Crystal record: GeHgS2 (P-3m1)

This crystal was derived from SnHgS2 (P-3m1) by replacing Sn by Ge.

How was it computed?
VASP relaxed the cell in r2SCAN, with PBE PAW potentials (S, Ge_d, Hg), a 500 eV cutoff, Gaussian smearing of 0.02 eV. A copy was also relaxed with PBEsol (VASP) and the machine-learned potential PET-OMAD-S.

Computing times, on virtual CPUs of a shared AMD EPYC server
Method | k-points | One run
r2SCAN (VASP) | 10×10×4 | not given
r2SCAN (GPAW) | 10×10×4 | 2.4 min on 2 CPUs
PBEsol (VASP) | 10×10×4 | not given
TASK (GPAW) | 10×10×4 | 96 s on 2 CPUs
HSE06 (PySCF) | 6×6×2 | not given
PET-OMAD-S | n/a | under 1 s on 1 CPU
One run is the wall time to compute the 4-atom cell from scratch, at fixed geometry with those k-points, plus any analysis of its bands, orbitals and charges, which differs between methods.

A machine-learned potential finds that this structure, once disturbed, distorts and gains at least 7 meV per atom. The formation energy's elemental references include the S8 molecule.

What does the calculation predict?
Formation energy (eV/atom): r2SCAN gives −0.192, PBEsol gives −0.176, PET-OMAD-S gives −0.193
Volume per atom (Å³): r2SCAN gives 22.92, PBEsol gives 21.71, PET-OMAD-S gives 21.63
Bulk modulus (GPa): PBEsol gives 31, PET-OMAD-S gives 32
Shear modulus (GPa): PBEsol gives 11, PET-OMAD-S gives 13
Highest TO phonon at Γ (cm⁻¹): PBEsol gives 392, PET-OMAD-S gives 392

It has no band gap in r2SCAN.

What is known of its stability?
At 0 K, PBEsol finds no imaginary vibration at the zone centre, though PET-OMAD-S finds a vibration that is very soft or unstable.

Where are the atoms?
Trigonal, P-3m1 (No. 164), with a = 3.415 Å, c = 9.079 Å
S 2d (1/3, 2/3, 0.348)
Ge 1b (0, 0, 1/2)
Hg 1a (0, 0, 0)

Ge has 6 S at 2.41 Å.